Magnetic moments of Ho3Mn11C4 (Cmmm)

The starting structure is that of Ho3Co11B4 (P6/mmm), with Co replaced by Mn, and B replaced by C.

VASP relaxed the atoms and the lattice in PBE, with PBE PAW potentials (C, Mn_pv, Ho_3), a 520 eV cutoff, Gaussian smearing of 0.1 eV and 6×6×3 k-points along the computed cell's own vectors. The spins are collinear and spin–orbit coupling is left out, so no moment has an orbital part. An atom's moment is the part within a sphere round it, so the atoms' moments needn't add up to the cell's. In a test, such moments on V to Ni lay typically 0.2 to 0.4 μB from measured ordered moments. In a test, a search of spin orders like the one below ended with antiparallel spins for three in four known antiferromagnets, and with parallel ones for seven in eight ferromagnets.

Computing times, on virtual CPUs of a shared Intel Xeon server
Method | k-points | Work | Runs | Total CPU time
PBE (VASP) | 6×6×3 | 1 cell of 18 atoms, relaxed | 8 | 3.8 h
A total includes any relaxation, mostly from another method's geometry, and further runs for band edges, spin states, other properties or references, whose cells and meshes can differ.

The 4f electrons of Ho are frozen in the core, as in Ho³⁺, so no computed moment includes theirs. By Hund's rules the free ion has 10 μB, from spin and orbit together, and a crystal's field can lower that. The PBE formation energy is against the pure elements, each relaxed by the same method, and has no fitted corrections. In a test on known compounds, such values lay typically 0.05 eV per atom from measured enthalpies, and over 0.18 in one case of ten. It doesn't show whether the crystal is stable against other compounds.

The crystal is orthorhombic (Cmmm). Its 18-atom cell in POSCAR format:
Ho3Mn11C4
1.0
5.1352 -0.0181 0
-2.5833 4.4744 0
0 0 9.5997
C Mn Ho
4 11 3
Direct
0.6615 0.3308 0.6474
0.3385 0.6692 0.6474
0.3385 0.6692 0.3526
0.6615 0.3308 0.3526
0.6839 0.3419 0
0.3161 0.6581 0
0.5 0.5 0.5
0.5 0 0.5
0 0.5 0.5
0.5 0.5 0.7929
0.5 0 0.7929
0 0.5 0.788
0.5 0.5 0.2071
0.5 0 0.2071
0 0.5 0.212
0 0 0
0 0 0.6555
0 0 0.3445

Spin moments in μB, without the 4f electrons of Ho, in the same order of atoms:
PBE: 0.02 0.02 0.02 0.02 2.23 2.23 1.11 1.11 −1.92 −1.86 −1.86 1.28 −1.86 −1.86 1.28 0.11 0.00 0.00

Net spin moment of the 18-atom cell, without the 4f electrons of Ho: PBE gives 0.00 μB
Formation energy: PBE gives −0.068 eV/atom
Volume: PBE gives 12.23 Å³ per atom

In PBE the state given has antiparallel spins that cancel, and no gap or one of under 0.1 eV. Its spins started with sizes of 4 μB on Mn. The crystal was first relaxed from a start with parallel spins, and two other patterns of signs were then tried at that geometry. The lower lay 24 meV per atom of Mn below the first state, so it was relaxed in its turn and is the one given. The first had parallel spins, with a net moment of 14.96 μB for this cell. An order that wasn't tried may lie lower. The relaxation kept the symmetry of the atoms and their starting spins. Any distortions of under 0.02 Å were then averaged out. The crystal started in the space group P6/mmm and ended in Cmmm. That change may belong to this one state at 0 K, and need not be seen in a sample.